Computed properties of In8AsP3Sb4 (C2)

This crystal was modelled from Al2AsSb (I-42d) by replacing 75% of the As by P in an ordered pattern, then replacing Al by In.

How was it computed?
VASP relaxed the cell in r2SCAN, with PBE PAW potentials (P, As, In_d, Sb), a 520 eV cutoff, Gaussian smearing of 0.02 eV. That geometry also served for the hybrid HSE06 (VASP).

Computing times, on virtual CPUs of a shared Intel Xeon server
Method | k-points | One run
r2SCAN (VASP) | 4×4×3 | not given
r2SCAN (GPAW) | 4×4×3 | 23 min on 8 CPUs
LAK (VASP) | 4×4×3 | not given
HSE06 (VASP) | 2×2×2 | not given
PBE0-1/3 (VASP) | 2×2×2 | not given
One run is the wall time to compute the 16-atom cell from scratch, at fixed geometry with those k-points, plus any analysis of its bands, orbitals and charges, which differs between methods.

Spin-orbit coupling is left out of the properties listed below, though the crystal holds Sb. The formation energy's elemental references include orthorhombic P.

Where are the atoms?
The crystal is monoclinic (C2). Its primitive cell in extended XYZ format, in Å:
16
Lattice="-3.1301 3.1302 6.2139 3.1301 -3.1302 6.2139 6.2635 6.2636 0" pbc="T T T"
In 1.605 1.39 4.633
In 4.694 4.488 10.876
In 1.366 4.7 7.756
In 7.643 4.659 7.805
In 1.569 1.775 10.876
In 4.658 4.874 4.633
In -1.38 1.604 7.805
In 4.897 1.563 7.756
P 0.022 3.146 9.321
P 6.241 3.117 9.321
P 3.132 3.132 12.427
As 0 0 6.215
Sb 3.135 0.006 9.321
Sb 3.128 6.257 9.321
Sb 0 0 12.424
Sb 3.132 3.132 6.219

What does the calculation predict?
Band gap (eV): r2SCAN gives 0.30, HSE06 gives 0.59
Formation energy (eV/atom): r2SCAN gives −0.287
Volume per atom (Å³): r2SCAN gives 30.46
Harmonic-mean electron mass (m_e): r2SCAN gives 0.025

In r2SCAN the gap is direct; the valence edge is mainly Sb p and P p; the conduction edge is mainly In s and Sb s. PBE0-1/3 typically makes a semiconductor's gap 1.1 eV too wide. The hybrid PBE0-1/3 in the program VASP disagrees on the band gap, giving 1.70 eV. PBEsol in the program VASP disagrees on the formation energy, giving −0.117 eV/atom.

What is known of its stability?
At 0 K, the machine-learned potential PET-OMAD-S finds no imaginary vibration at the zone centre.